Relaxed structures: AlBN2

In AlBN2, every Al atom was replaced by Sc or In. Each began in the structure of AlBN2, and the atoms and the lattice relaxed within its symmetry.

ScBN2 (Pmm2), held on the lattice of AlBN2, relaxed in rev-vdW-DF2 (VASP):
{"group": "Pmm2", "cell": {"a": 2.766, "b": 6.232, "c": 5.016}, "sites": [["B", "1a", 0, 0, 0.0492], ["B", "1d", 0.5, 0.5, 0.7807], ["N", "1a", 0, 0, 0.3244], ["N", "1b", 0, 0.5, 0.6656], ["N", "1c", 0.5, 0, 0.9417], ["N", "1d", 0.5, 0.5, 0.0505], ["Sc", "1b", 0, 0.5, 0.2862], ["Sc", "1c", 0.5, 0, 0.5683]]}
